Relaxed structures: BeTe

One point defect at a time was put into BeTe: Be vacancy; Be-on-Te antisite; Be interstitial. The perfect cell has 48 atoms. Its lattice was held, and the atoms relaxed.

A neutral Be vacancy in BeTe (P63mc), 48-atom cell, spin-polarized, relaxed in PBEsol:
{"group": "R3", "cell": {"a": 13.675, "c": 19.559}, "sites": [["Be", "3a", 0, 0, 0.1674], ["Be", "3a", 0, 0, 0.5007], ["Be", "9b", 0.0001, 0.1624, 0.0004], ["Be", "9b", 0.0002, 0.5, 0.8337], ["Be", "9b", 0.0004, 0.1681, 0.6689], ["Be", "9b", 0.0006, 0.6667, 0.6667], ["Be", "9b", 0.0034, 0.5007, 0.4998], ["Be", "9b", 0.1663, 0.4992, 0.0003], ["Be", "9b", 0.1677, 0.3368, 0.5], ["Te", "3a", 0, 0, 0.2918], ["Te", "3a", 0, 0, 0.6246], ["Te", "3a", 0, 0, 0.9529], ["Te", "9b", 0.0001, 0.1615, 0.7917], ["Te", "9b", 0.0001, 0.6669, 0.7913], ["Te", "9b", 0.0008, 0.1677, 0.4581], ["Te", "9b", 0.0011, 0.5003, 0.6245], ["Te", "9b", 0.1666, 0.4994, 0.7914], ["Te", "9b", 0.1667, 0.8331, 0.2915], ["Te", "9b", 0.1669, 0.3345, 0.6247]]}

A neutral Be interstitial in BeTe (P63mc), 48-atom cell, relaxed in PBEsol:
{"group": "R3", "cell": {"a": 13.675, "c": 19.559}, "sites": [["Be", "3a", 0, 0, 0.8826], ["Be", "9b", 0.0001, 0.6621, 0.0026], ["Be", "9b", 0.0001, 0.3363, 0.8334], ["Be", "9b", 0.0001, 0.1671, 0.6655], ["Be", "9b", 0.0002, 0.1679, 0.001], ["Be", "9b", 0.0007, 0.8335, 0.5003], ["Be", "9b", 0.1602, 0.16, 0.835], ["Be", "9b", 0.1661, 0.6671, 0.8337], ["Be", "9b", 0.1664, 0.0003, 0.3338], ["Te", "9b", 0, 0.3327, 0.291], ["Te", "9b", 0.0002, 0.1709, 0.7898], ["Te", "9b", 0.0002, 0.8337, 0.2915], ["Te", "9b", 0.0006, 0.1662, 0.1251], ["Te", "9b", 0.0021, 0.6673, 0.4594], ["Te", "9b", 0.1648, 0.6668, 0.6262], ["Te", "9b", 0.1664, 0.0008, 0.4581], ["Te", "9b", 0.1665, 0.1664, 0.6247]]}
